Computed properties of SmZnSi (P4/nmm)

SmZnSi was built from SmRuSi (P4/nmm) by replacing Ru by Zn.

Method
The geometry is from PBE (VASP, 500 eV cutoff) under symmetry constraints. Values from the machine-learned potential MACE-MPA-0 follow a separate relaxation.

Computing times, on virtual CPUs of a shared server
Method | k-points | One run
PBE (VASP) | 10×10×6 | 4.4 min on 12 CPUs
MACE-MPA-0 | n/a | under 1 s on 1 CPU
One run is the wall time to compute the 6-atom cell from scratch, at fixed geometry with those k-points, plus any analysis of its bands, orbitals and charges, which differs between methods.

The density of states is a broadened average over interpolated bands, and can be 20% or more from the value at the Fermi level itself. PBE: Without U the 4f levels lie too near the Fermi level. Bulk SmZnSi was computed with parallel spins. At its relaxed geometry under PBE, one antiparallel start ends about 110 meV per magnetic atom higher, and no other order was tried.

Properties
Formation energy (eV/atom): PBE gives −0.489, MACE-MPA-0 gives −0.546
Spin moment per atom (μB): PBE gives 2.00
Volume per atom (Å³): PBE gives 21.02, MACE-MPA-0 gives 19.99
Bulk modulus (GPa): MACE-MPA-0 gives 75
Density of states at E_F (states/eV per atom): PBE gives 2.51

It has no band gap in PBE, and the states at the Fermi level are mainly Sm f.

Stability
At 0 K, MACE-MPA-0 finds no imaginary vibration in a supercell of 48 atoms.

Structure
The crystal is tetragonal (P4/nmm). Its primitive cell in fractional coordinates:
a, b, c = 4.225, 4.225, 7.066 Å; α, β, γ = 90°, 90°, 90°
Si 0.5 0 0.2177
Si 0 0.5 0.7823
Zn 0 0 0
Zn 0.5 0.5 0
Sm 0.5 0 0.6697
Sm 0 0.5 0.3303